Relaxed structures: Hf3GeO8

The amount of Zr in Hf3GeO8 was varied, by putting it in place of one Hf atom in cells of 48 and 24 atoms. In each cell the atoms and the lattice relaxed.

Hf3GeO8 (P-43m), relaxed in PBE (Quantum ESPRESSO):
{"group": "P-43m", "cell": {"a": 5.077}, "sites": [["Ge", "1a", 0, 0, 0], ["Hf", "3c", 0, 0.5, 0.5], ["O", "4e", 0.2055, 0.2055, 0.2055], ["O", "4e", 0.3, 0.3, 0.7]]}

Zr substituting for Hf in Hf3GeO8 (P-43m), 8.33% Zr, relaxed in PBE (Quantum ESPRESSO):
{"group": "I-42m", "cell": {"a": 10.159, "c": 10.156}, "sites": [["Ge", "8i", 0.2497, 0.2497, 0.4999], ["Hf", "2b", 0, 0, 0.5], ["Hf", "4c", 0, 0.5, 0], ["Hf", "16j", 0.0004, 0.2501, 0.75], ["O", "8i", 0.1, 0.1, 0.65], ["O", "8i", 0.1002, 0.1002, 0.1502], ["O", "8i", 0.147, 0.147, 0.3974], ["O", "8i", 0.1482, 0.1482, 0.8961], ["O", "16j", 0.0997, 0.4, 0.35], ["O", "16j", 0.1472, 0.3526, 0.1027], ["Zr", "2a", 0, 0, 0]]}

Zr substituting for Hf in Hf3GeO8 (P-43m), 16.7% Zr, relaxed in PBE (Quantum ESPRESSO):
{"group": "I-4m2", "cell": {"a": 7.187, "c": 10.158}, "sites": [["Ge", "4e", 0, 0, 0.2499], ["Hf", "2d", 0, 0.5, 0.75], ["Hf", "8g", 0.2496, 0.2496, 0], ["O", "8i", 0, 0.2041, 0.1461], ["O", "8i", 0, 0.2054, 0.6475], ["O", "8i", 0, 0.2994, 0.4001], ["O", "8i", 0, 0.3007, 0.9001], ["Zr", "2c", 0, 0.5, 0.25]]}
